Relaxed structures: RuFeIrSi

The amount of Au in RuFeIrSi was varied, by putting it in place of one Ru atom in cells of 32 and 16 atoms. In each cell the atoms and the lattice relaxed.

RuFeIrSi (F-43m), spin-polarized, relaxed in PBEsol:
{"group": "F-43m", "cell": {"a": 5.874}, "sites": [["Fe", "4a", 0, 0, 0], ["Ir", "4d", 0.25, 0.25, 0.75], ["Ru", "4c", 0.25, 0.25, 0.25], ["Si", "4b", 0, 0, 0.5]]}

RuFeIrSi (F-43m), spin-polarized, relaxed in HISS:
{"group": "F-43m", "cell": {"a": 5.893}, "sites": [["Fe", "4a", 0, 0, 0], ["Ir", "4d", 0.25, 0.25, 0.75], ["Ru", "4c", 0.25, 0.25, 0.25], ["Si", "4b", 0, 0, 0.5]]}

RuFeIrSi (F-43m), spin-polarized, relaxed in HSE06:
{"group": "F-43m", "cell": {"a": 5.912}, "sites": [["Fe", "4a", 0, 0, 0], ["Ir", "4d", 0.25, 0.25, 0.75], ["Ru", "4c", 0.25, 0.25, 0.25], ["Si", "4b", 0, 0, 0.5]]}

Au substituting for Ru in RuFeIrSi (F-43m), 12.5% Au, spin-polarized, relaxed in PBEsol:
{"group": "F-43m", "cell": {"a": 11.79}, "sites": [["Au", "4d", 0.25, 0.25, 0.75], ["Fe", "16e", 0.1234, 0.1234, 0.6234], ["Fe", "16e", 0.1268, 0.1268, 0.1268], ["Ir", "4a", 0, 0, 0], ["Ir", "4b", 0, 0, 0.5], ["Ir", "24g", 0.0004, 0.25, 0.25], ["Ru", "4c", 0.25, 0.25, 0.25], ["Ru", "24f", 0, 0, 0.2486], ["Si", "16e", 0.1211, 0.1211, 0.879], ["Si", "16e", 0.1248, 0.1248, 0.3752]]}

Au substituting for Ru in RuFeIrSi (F-43m), 25% Au, spin-polarized, relaxed in PBEsol:
{"group": "P-43m", "cell": {"a": 5.913}, "sites": [["Au", "1b", 0.5, 0.5, 0.5], ["Fe", "4e", 0.2493, 0.2493, 0.7507], ["Ir", "1a", 0, 0, 0], ["Ir", "3c", 0, 0.5, 0.5], ["Ru", "3d", 0, 0, 0.5], ["Si", "4e", 0.2421, 0.2421, 0.2421]]}

Au substituting for Ru in RuFeIrSi (F-43m), 25% Au, spin-polarized, relaxed in HISS (doubtful):
{"group": "P-43m", "cell": {"a": 5.947}, "sites": [["Au", "1b", 0.5, 0.5, 0.5], ["Fe", "4e", 0.2496, 0.2496, 0.7504], ["Ir", "1a", 0, 0, 0], ["Ir", "3c", 0, 0.5, 0.5], ["Ru", "3d", 0, 0, 0.5], ["Si", "4e", 0.2414, 0.2414, 0.2414]]}

Au substituting for Ru in RuFeIrSi (F-43m), 25% Au, spin-polarized, relaxed in HSE06 (doubtful):
{"group": "P-43m", "cell": {"a": 5.968}, "sites": [["Au", "1b", 0.5, 0.5, 0.5], ["Fe", "4e", 0.2497, 0.2497, 0.7503], ["Ir", "1a", 0, 0, 0], ["Ir", "3c", 0, 0.5, 0.5], ["Ru", "3d", 0, 0, 0.5], ["Si", "4e", 0.2419, 0.2419, 0.2419]]}
